Relaxed structures: LaCd

In LaCd, a fraction x of the Cd atoms was replaced by Hg. Every composition used one cell of 6 atoms with 3 of these sites, and the atoms and the lattice relaxed.

LaCd (R-3m), relaxed in r2SCAN (VASP):
{"group": "R-3m", "cell": {"a": 5.557, "c": 6.798}, "sites": [["Cd", "3a", 0, 0, 0], ["La", "3b", 0, 0, 0.5]]}

LaCd (R-3m), relaxed in PBEsol (VASP):
{"group": "R-3m", "cell": {"a": 5.461, "c": 6.683}, "sites": [["Cd", "3a", 0, 0, 0], ["La", "3b", 0, 0, 0.5]]}

La3Cd2Hg (P-3m1), relaxed in PBEsol (VASP):
{"group": "P-3m1", "cell": {"a": 5.452, "c": 6.664}, "sites": [["Cd", "2d", "1/3", "2/3", 0.6555], ["Hg", "1a", 0, 0, 0], ["La", "1b", 0, 0, 0.5], ["La", "2d", "1/3", "2/3", 0.1589]]}

La3CdHg2 (P-3m1), relaxed in PBEsol (VASP):
{"group": "P-3m1", "cell": {"a": 5.44, "c": 6.652}, "sites": [["Cd", "1a", 0, 0, 0], ["Hg", "2d", "1/3", "2/3", 0.6856], ["La", "1b", 0, 0, 0.5], ["La", "2d", "1/3", "2/3", 0.1796]]}

LaHg (R-3m), relaxed in r2SCAN (VASP):
{"group": "R-3m", "cell": {"a": 5.516, "c": 6.747}, "sites": [["Hg", "3a", 0, 0, 0], ["La", "3b", 0, 0, 0.5]]}

LaHg (R-3m), relaxed in PBEsol (VASP):
{"group": "R-3m", "cell": {"a": 5.432, "c": 6.636}, "sites": [["Hg", "3a", 0, 0, 0], ["La", "3b", 0, 0, 0.5]]}
